Relaxed structures: Hg5Sn

In Hg5Sn, every Hg atom was replaced by Zn, Cd or In. Each began in the structure of Hg5Sn, and the atoms and the lattice relaxed within its symmetry.

Cd5Sn (R32), relaxed in PBE:
{"group": "R32", "cell": {"a": 5.465, "c": 16.816}, "sites": [["Cd", "6c", 0, 0, 0.3309], ["Cd", "9e", 0, 0.6707, 0.5], ["Sn", "3a", 0, 0, 0]]}

In5Sn (R32), relaxed in PBE:
{"group": "R32", "cell": {"a": 5.959, "c": 16.251}, "sites": [["In", "6c", 0, 0, 0.3313], ["In", "9e", 0, 0.6675, 0.5], ["Sn", "3a", 0, 0, 0]]}

In5Sn (R32), held on the lattice of Hg5Sn, relaxed in PBE:
{"group": "R32", "cell": {"a": 5.915, "c": 15.908}, "sites": [["In", "6c", 0, 0, 0.3319], ["In", "9e", 0, 0.6676, 0.5], ["Sn", "3a", 0, 0, 0]]}
